Relaxed structures: Ca3LaNi8

One point defect at a time was put into Ca3LaNi8: Ca vacancy (next to 4 Ca and 12 Ni); Ca vacancy (next to 3 Ca, 1 La and 12 Ni); Ni vacancy (site 2 of 4). The perfect cell has 36 atoms. Its lattice was held, and the atoms relaxed.

A neutral Ca vacancy (next to 4 Ca and 12 Ni) in Ca3LaNi8 (R3m), 36-atom cell, relaxed in r2SCAN:
35
Lattice="0 8.7687 0 -7.5939 4.3843 0 0 -2.9229 8.2738" pbc="T T T"
Ca -7.582 4.388 0.025
Ca -2.543 4.388 0.025
Ni -5.063 5.85 0.534
Ni -2.527 1.462 0.569
Ni -0.004 5.847 0.569
La -5.063 2.795 1.201
La -7.546 7.372 1.191
La -2.58 7.372 1.191
Ni -5.063 7.354 2.539
Ni -6.338 5.099 2.569
Ni -3.787 5.099 2.569
Ni -1.269 0.715 2.684
Ni -2.486 2.931 2.685
Ni -1.262 5.099 2.684
Ni -0.045 7.315 2.685
Ni -6.307 9.522 2.679
Ni -3.819 9.522 2.679
Ca -5.063 3.457 4.453
Ca -7.115 7.029 4.459
Ca -3.011 7.029 4.459
Ni -0.16 -0.091 4.749
Ni -2.371 4.293 4.749
Ni -5.063 8.947 4.751
Ca -2.533 1.459 5.142
Ca -7.593 10.227 5.142
Ni -1.326 -0.761 6.781
Ni -0.11 1.396 6.832
Ni -5.063 1.521 6.778
Ni -6.444 3.597 6.822
Ni -3.681 3.597 6.822
Ni -1.205 3.623 6.781
Ni -2.422 5.78 6.832
Ni -6.319 8.155 6.832
Ni -3.807 8.155 6.832
Ca -5.063 5.831 7.667

A neutral Ca vacancy (next to 4 Ca and 12 Ni) in Ca3LaNi8 (R3m), 36-atom cell, relaxed in PBEsol:
35
Lattice="0 8.7017 0 -7.5359 4.3509 0 0 -2.9006 8.2088" pbc="T T T"
Ca -7.528 4.353 0.025
Ca -2.52 4.353 0.025
Ni -5.024 5.804 0.537
Ni -2.51 1.45 0.57
Ni -0.002 5.801 0.57
La -5.024 2.796 1.181
La -7.492 7.305 1.173
La -2.556 7.305 1.173
Ni -5.024 7.298 2.523
Ni -6.293 5.059 2.556
Ni -3.755 5.059 2.556
Ni -6.26 9.452 2.647
Ni -3.788 9.452 2.647
Ni -1.263 0.708 2.658
Ni -2.467 2.905 2.658
Ni -1.249 5.059 2.658
Ni -0.044 7.256 2.658
Ca -5.024 3.403 4.406
Ca -7.083 6.99 4.41
Ca -2.964 6.99 4.41
Ni -0.148 -0.084 4.709
Ni -2.364 4.266 4.709
Ni -5.024 8.869 4.708
Ca -2.513 1.448 5.109
Ca -7.535 10.15 5.109
Ni -1.31 -0.752 6.733
Ni -5.024 1.504 6.729
Ni -1.202 3.598 6.733
Ni -0.099 1.391 6.779
Ni -6.384 3.574 6.771
Ni -3.664 3.574 6.771
Ni -2.413 5.742 6.779
Ni -6.272 8.083 6.779
Ni -3.776 8.083 6.779
Ca -5.024 5.79 7.656

A neutral Ca vacancy (next to 3 Ca, 1 La and 12 Ni) in Ca3LaNi8 (R3m), 36-atom cell, relaxed in r2SCAN:
35
Lattice="0 8.7687 0 -7.5939 4.3843 0 0 -2.9229 8.2738" pbc="T T T"
Ni -2.535 1.459 0.559
Ni -5.059 5.844 0.559
Ni 0 5.836 0.596
La -5.067 2.922 1.087
La -2.527 7.306 1.087
La 0 2.926 1.797
Ni -1.264 0.617 2.621
Ni -2.636 2.977 2.625
Ni -6.33 5.001 2.621
Ni -1.37 5.173 2.63
Ni -4.958 7.362 2.625
Ni -6.224 9.558 2.63
Ni -3.841 5.137 2.673
Ni 0 7.266 2.67
Ni -3.753 9.521 2.673
Ca -5.064 2.927 4.336
Ca -2.53 7.311 4.336
Ni 0 -0.149 4.731
Ni -2.661 4.459 4.72
Ni -4.933 8.843 4.72
Ca -2.122 1.695 5.068
Ca 0 5.401 5.068
Ca -5.471 6.08 5.068
Ni -1.241 -0.745 6.792
Ni -5.016 1.468 6.763
Ni -6.353 3.639 6.792
Ni -3.81 3.665 6.764
Ni -2.578 5.853 6.763
Ni -3.783 8.049 6.764
Ni 0 1.41 6.905
Ni -1.269 3.669 6.865
Ni -6.325 8.054 6.865
Ca 0 -2.801 8.221
Ca -2.464 1.399 8.232
Ca -5.13 5.783 8.232

A neutral Ca vacancy (next to 3 Ca, 1 La and 12 Ni) in Ca3LaNi8 (R3m), 36-atom cell, relaxed in PBEsol:
35
Lattice="0 8.7017 0 -7.5359 4.3509 0 0 -2.9006 8.2088" pbc="T T T"
Ni -2.515 1.449 0.559
Ni -5.021 5.799 0.559
Ni 0 5.794 0.593
La -5.026 2.9 1.084
La -2.51 7.251 1.084
La 0 2.903 1.713
Ni -1.254 0.623 2.602
Ni -2.604 2.95 2.604
Ni -6.282 4.974 2.602
Ni -3.808 5.096 2.646
Ni -1.349 5.128 2.609
Ni 0 7.214 2.646
Ni -4.932 7.301 2.604
Ni -3.728 9.447 2.646
Ni -6.187 9.478 2.609
Ca -5.025 2.904 4.296
Ca -2.511 7.254 4.296
Ni 0 -0.142 4.698
Ni -2.634 4.42 4.684
Ni -4.902 8.771 4.684
Ca -2.121 1.673 5.035
Ca 0 5.376 5.035
Ca -5.415 6.024 5.035
Ni -1.233 -0.742 6.747
Ni -4.981 1.457 6.716
Ni -6.303 3.609 6.747
Ni -3.783 3.639 6.717
Ni -2.555 5.808 6.716
Ni -3.753 7.99 6.717
Ni -1.263 3.641 6.808
Ni -6.273 7.992 6.808
Ni 0 1.4 6.851
Ca 0 -2.799 8.164
Ca -2.455 1.398 8.172
Ca -5.081 5.749 8.172

A neutral Ni vacancy (site 2 of 4) in Ca3LaNi8 (R3m), 36-atom cell, relaxed in r2SCAN:
35
Lattice="0 8.7687 0 -7.5939 4.3843 0 0 -2.9229 8.2738" pbc="T T T"
Ca -2.538 4.386 0.025
Ca -5.056 8.77 0.025
Ni -2.551 1.463 0.568
Ni -5.043 5.847 0.568
Ni 0 5.843 0.57
La -5.053 2.918 1.106
La -2.541 7.302 1.106
La 0 2.934 1.199
Ni 0 7.331 2.539
Ni -1.25 0.712 2.555
Ni -6.344 5.096 2.555
Ni -2.535 2.92 2.7
Ni -3.798 5.115 2.688
Ni -1.27 5.123 2.696
Ni -5.059 7.304 2.7
Ni -6.323 9.507 2.696
Ni -3.796 9.5 2.688
Ca -5.096 2.949 4.262
Ca 0 2.867 4.306
Ca -2.498 7.333 4.262
Ni -2.533 4.385 4.737
Ni -5.061 8.769 4.737
Ca -2.529 1.454 5.235
Ca -5.065 5.838 5.235
Ca 0 5.863 5.201
Ni -5.062 1.472 6.757
Ni -1.265 3.642 6.765
Ni -3.805 3.651 6.768
Ni -2.532 5.857 6.757
Ni -6.329 8.026 6.765
Ni -3.789 8.036 6.768
Ni -1.257 -0.716 6.888
Ni 0 1.443 6.906
Ni -6.336 3.668 6.888
Ca 0 5.841 8.221

A neutral Ni vacancy (site 2 of 4) in Ca3LaNi8 (R3m), 36-atom cell, relaxed in PBEsol:
35
Lattice="0 8.7017 0 -7.5359 4.3509 0 0 -2.9006 8.2088" pbc="T T T"
Ca -2.517 4.352 0.026
Ca -5.018 8.703 0.026
Ni -2.531 1.452 0.568
Ni -5.004 5.803 0.568
Ni 0 5.798 0.569
La -5.015 2.896 1.097
La -2.52 7.247 1.097
La 0 2.91 1.177
Ni -1.241 0.709 2.544
Ni -6.295 5.059 2.544
Ni 0 7.274 2.53
Ni -2.514 2.898 2.671
Ni -3.768 5.075 2.662
Ni -1.26 5.083 2.668
Ni -5.022 7.249 2.671
Ni -6.276 9.433 2.668
Ni -3.768 9.426 2.662
Ca -5.054 2.923 4.226
Ca -2.482 7.274 4.226
Ca 0 2.852 4.264
Ni -2.514 4.351 4.699
Ni -5.022 8.702 4.699
Ca -2.507 1.442 5.195
Ca -5.029 5.793 5.195
Ca 0 5.82 5.166
Ni -5.023 1.459 6.711
Ni -3.774 3.624 6.719
Ni -1.255 3.616 6.717
Ni -2.513 5.81 6.711
Ni -6.281 7.967 6.717
Ni -3.762 7.975 6.719
Ni -1.247 -0.712 6.826
Ni 0 1.432 6.843
Ni -6.289 3.639 6.826
Ca 0 5.797 8.168
